Tetragonal CoRh6Au from first principles

CoRh6Au was modelled from FeRh6Pt (P4/mmm) by replacing Fe by Co, then replacing Pt by Au.

We optimised the atoms and lattice with plane-wave PBEsol, keeping the symmetry. We then ran the hybrid HSE06 on the result. For comparison we relaxed it with the machine-learned potential PET-OMat-S.

Computing times, on virtual CPUs of a shared AMD EPYC server
Method | k-points | One run
PBEsol | 6×6×6 | 2.6 min on 1 CPU
r2SCAN | 6×6×6 | 97 s on 2 CPUs
HSE06 | 6×6×6 | 2.6 min on 16 CPUs
HISS | 6×6×6 | 1.9 min on 16 CPUs
PET-OMat-S | n/a | under 1 s on 1 CPU
PBEsol+DMFT (w2dynamics) | 12×8×8 | not given
One run is the wall time to compute the 16-atom cell from scratch, at fixed geometry with those k-points, plus any analysis of its bands, orbitals and charges, which differs between methods. DMFT's k-points and times are for primitive cells, which can have fewer atoms, and one run covers its bands and all the iterations of its loop.

HSE06 tends to make a metal's bands too wide and its moments too large, so a GGA is often nearer to measurement. Bulk CoRh6Au was computed with one antiparallel order, which can lower its symmetry. At its relaxed geometry under PBEsol, the parallel order ends about 35 meV per magnetic atom lower, so the moment, gap and stability given are not the ground state's.

The crystal is tetragonal (P4/mmm). Its 16-atom cell in extended XYZ format, in Å:
16
Lattice="-5.3831 0 -3.7629 0 -5.3831 3.7629 -5.3831 0 3.7629" pbc="T T T"
Co 0 0 0
Co -5.383 0 0
Rh -5.383 -2.692 0
Rh -8.075 0 0
Rh -4.089 -4.089 1.881
Rh -6.677 -1.294 -1.881
Rh -6.677 -4.089 5.644
Rh -4.089 -1.294 1.881
Rh -5.383 -2.692 3.763
Rh -2.692 0 0
Rh -4.089 -4.089 5.644
Rh -6.677 -1.294 1.881
Rh -6.677 -4.089 1.881
Rh -4.089 -1.294 -1.881
Au -2.692 -2.692 0
Au -2.692 -2.692 3.763

At 0 K, PBEsol finds no imaginary vibration at the zone centre. In PBEsol it is unstable against its elements.

Property | PBEsol | HSE06 | PET-OMat-S
Formation energy (eV/atom) | 0.126 | n/a | 0.114
Spin moment per atom (μB) | 0.00 | 0.02 | n/a
Volume per atom (Å³) | 13.63 | n/a | 14.20
Bulk modulus (GPa) | 261 | n/a | 202

It has no band gap in PBEsol, and the states at the Fermi level are mainly Rh d. It has none in HSE06 or HISS either. Dynamical mean-field theory (PBEsol+DMFT in w2dynamics; U = 7.3 eV and J = 0.88 eV on Co d; U = 4.5 eV and J = 0.67 eV on Rh d) describes the paramagnet at 600 K. Such results depend on U and J. The paramagnet is a metal whose quasiparticles are damped, so its mass enhancement is rough. It has a mass enhancement of 1.6 and unscreened d moments of up to 1.2 μB.